GaSb4P2As3 (Imm2)

GaSb4P2As3 was built from GaAl4P2As3 (Imm2; itself made from AlAs by substitution) by replacing Al by Sb.

Method
Our DFT code relaxed the cell in r2SCAN, with our DFT code's soft PAW datasets, plane waves to 500 eV, Gaussian smearing of 0.1 eV. A copy was also relaxed with PBEsol (our DFT code) and SOGGA (VASP).

Computing times, on virtual CPUs of a shared AMD EPYC server
Method | k-points | One run
r2SCAN (our DFT code) | 8×8×8 | 3.1 min on 2 CPUs
PBEsol (our DFT code) | 8×8×8 | 3.7 min on 1 CPU
SOGGA (VASP) | 8×8×8 | not given
r2SCAN+rVV10 (VASP) | 8×8×8 | not given
HSE06 (VASP) | 4×4×4 | not given
One run is the wall time to compute the 10-atom cell from scratch, at fixed geometry with those k-points, plus any analysis of its bands, orbitals and charges, which differs between methods.

The cell's proportions changed by 32% as it relaxed. A machine-learned potential finds that this structure, once disturbed, distorts and gains at least 201 meV per atom. The formation energy's elemental references include orthorhombic P. SOGGA is a GGA for solids, which keeps the gradient expansion to second order. The density of states is a broadened average over interpolated bands, and can be 20% or more from the value at the Fermi level itself.

Structure
data_GaSb4P2As3
_symmetry_space_group_name_H-M 'Imm2'
_symmetry_Int_Tables_number 44
_cell_length_a 3.918
_cell_length_b 3.939
_cell_length_c 36.174
_cell_angle_alpha 90
_cell_angle_beta 90
_cell_angle_gamma 90
loop_
_atom_site_label
_atom_site_fract_x
_atom_site_fract_y
_atom_site_fract_z
Sb1 0 0 0.0005
Sb2 0 0 0.4006
Sb3 0 0 0.79
Sb4 0 0 0.6118
P1 0 0.5 0.4505
P2 0.5 0 0.1606
Ga1 0 0 0.1976
As1 0.5 0 0.3465
As2 0 0.5 0.2377
As3 0 0.5 0.0542

Stability
At 0 K, r2SCAN finds it unstable, with imaginary vibration at the zone centre (down to 37i cm⁻¹). In r2SCAN it is unstable against its elements.

Properties
Formation energy (eV/atom): r2SCAN gives 0.222, PBEsol gives 0.235, SOGGA gives 0.262
Volume per atom (Å³): r2SCAN gives 27.91, PBEsol gives 27.19, SOGGA gives 26.61
Density of states at E_F (states/eV per atom): r2SCAN gives 0.31, PBEsol gives 0.33, SOGGA gives 0.33
Highest phonon at Γ (cm⁻¹): r2SCAN gives 330, PBEsol gives 334

It has no band gap in r2SCAN. The machine-learned potential PET-MAD-S 1.6 has no result, as its cell changes shape by over a third as it relaxes.